Relaxed structures: SrFeO3

Biaxial strain was applied to SrFeO3 in the (111) plane. Positive strain is tensile. The atoms and the rest of the lattice relaxed, so that the only stress is the imposed one.

SrFeO3 (Pm-3m), spin-polarized, relaxed in r2SCAN (VASP):
{"group": "Pm-3m", "cell": {"a": 3.834}, "sites": [["Fe", "1b", 0.5, 0.5, 0.5], ["O", "3c", 0, 0.5, 0.5], ["Sr", "1a", 0, 0, 0]]}

SrFeO3 (Pm-3m), -1% biaxial strain in the (111) plane, spin-polarized, relaxed in r2SCAN (VASP):
{"group": "R-3m", "cell": {"a": 5.368, "c": 6.673}, "sites": [["Fe", "3b", 0, 0, 0.5], ["O", "9e", 0, 0.5, 0], ["Sr", "3a", 0, 0, 0]]}

SrFeO3 (Pm-3m), -1% biaxial strain in the (111) plane, spin-polarized, relaxed in PBEsol (VASP):
{"group": "R-3m", "cell": {"a": 5.313, "c": 6.617}, "sites": [["Fe", "3b", 0, 0, 0.5], ["O", "9e", 0, 0.5, 0], ["Sr", "3a", 0, 0, 0]]}

SrFeO3 (Pm-3m), +1% biaxial strain in the (111) plane, spin-polarized, relaxed in r2SCAN (VASP):
{"group": "R-3m", "cell": {"a": 5.476, "c": 6.605}, "sites": [["Fe", "3b", 0, 0, 0.5], ["O", "9e", 0, 0.5, 0], ["Sr", "3a", 0, 0, 0]]}

SrFeO3 (Pm-3m), +1% biaxial strain in the (111) plane, spin-polarized, relaxed in PBEsol (VASP):
{"group": "R-3m", "cell": {"a": 5.421, "c": 6.533}, "sites": [["Fe", "3b", 0, 0, 0.5], ["O", "9e", 0, 0.5, 0], ["Sr", "3a", 0, 0, 0]]}

SrFeO3 (Pm-3m), +2% biaxial strain in the (111) plane, spin-polarized, relaxed in r2SCAN (VASP):
{"group": "R-3m", "cell": {"a": 5.531, "c": 6.569}, "sites": [["Fe", "3b", 0, 0, 0.5], ["O", "9e", 0, 0.5, 0], ["Sr", "3a", 0, 0, 0]]}

SrFeO3 (Pm-3m), +2% biaxial strain in the (111) plane, spin-polarized, relaxed in PBEsol (VASP):
{"group": "R-3m", "cell": {"a": 5.474, "c": 6.493}, "sites": [["Fe", "3b", 0, 0, 0.5], ["O", "9e", 0, 0.5, 0], ["Sr", "3a", 0, 0, 0]]}

SrFeO3 (Pm-3m), +2% biaxial strain in the (111) plane, other dimensions held, spin-polarized, relaxed in r2SCAN (VASP):
{"group": "R-3m", "cell": {"a": 5.531, "c": 6.641}, "sites": [["Fe", "3b", 0, 0, 0.5], ["O", "9e", 0, 0.5, 0], ["Sr", "3a", 0, 0, 0]]}

SrFeO3 (Pm-3m), +2% biaxial strain in the (111) plane, other dimensions held, spin-polarized, relaxed in PBEsol (VASP):
{"group": "R-3m", "cell": {"a": 5.474, "c": 6.573}, "sites": [["Fe", "3b", 0, 0, 0.5], ["O", "9e", 0, 0.5, 0], ["Sr", "3a", 0, 0, 0]]}
